Orthorhombic SrCa2SSe2 from first principles

SrCa2SSe2 was built from Sr3SSe2 (Immm) by replacing 66.7% of the Sr by Ca in an ordered pattern.

Method
The geometry is from r2SCAN (our DFT code, 500 eV cutoff) under symmetry constraints. Single-point runs followed with G0W0@r2SCAN (VASP) and the hybrid DD-RSH-CAM+SOC (our DFT code). Values from PBEsol (our DFT code) follow a separate relaxation.

Computing times, on virtual CPUs of a shared AMD EPYC server
Method | k-points | One run
r2SCAN (our DFT code) | 7×7×7 | 49 s on 1 CPU
PBEsol (our DFT code) | 7×7×7 | 29 s on 1 CPU
r2SCAN+D3(BJ) (our DFT code) | 7×7×7 | 48 s on 1 CPU
DD-RSH-CAM+SOC (our DFT code) | 4×4×4 | 4.9 min on 4 CPUs
HSE06 (our DFT code) | 4×4×4 | 61 s on 1 CPU
G0W0@r2SCAN (VASP) | 4×4×4 | not given
QSGW (VASP) | 2×2×2 | not given
One run is the wall time to compute the 6-atom cell from scratch, at fixed geometry with those k-points, plus any analysis of its bands, orbitals and charges, which differs between methods. One run of DD-RSH-CAM+SOC (our DFT code) leaves out the run for its permittivity. Semilocal runs correct the energies, forces and stresses of HSE06 (our DFT code) for a coarse k-mesh, and a single run's time leaves them out.

The G0W0@r2SCAN gap is rough, as its basis and k-mesh aren't fully converged. The formation energy's elemental references include the S8 molecule. DD-RSH-CAM is a range-separated dielectric-dependent hybrid on PBE, with full exact exchange at short range and a share 1/ε∞ at long range. Its range is here the published mean, and isn't fitted. By the cell's electronic permittivity in r2SCAN, 1/ε∞ is 20.8%.

Structure
Orthorhombic, Immm (No. 71), with a = 4.220 Å, b = 5.973 Å, c = 12.674 Å
S 2d (0, 1/2, 0)
Se 4j (1/2, 0, 0.1750)
Sr 2a (0, 0, 0)
Ca 4i (0, 0, 0.3393)

Sr has 2 S at 2.99 and 4 Se at 3.06 Å; Ca has 2 S at 2.93 and 4 Se at 2.96 to 2.99 Å.

Properties
Property | Method and value
Band gap (eV) | r2SCAN gives 2.55, G0W0@r2SCAN gives 3.81, PBEsol gives 1.92, DD-RSH-CAM+SOC gives 3.59
Formation energy (eV/atom) | r2SCAN gives −2.368, PBEsol gives −2.094
Volume per atom (Å³) | r2SCAN gives 26.63, PBEsol gives 25.71
Mean static permittivity | r2SCAN gives 11.2, PBEsol gives 12.1
Bulk modulus (GPa) | PBEsol gives 52
Harmonic-mean hole mass (m_e) | r2SCAN gives 0.51, PBEsol gives 0.44

In r2SCAN the gap is indirect; the valence edge is mainly Se p; the conduction edge is mainly Ca d and Sr d. QSGW tends to overestimate gaps. The self-consistent QSGW in the program VASP gives a band gap of 4.21 eV.

Stability
At 0 K, r2SCAN finds no imaginary vibration at the zone centre.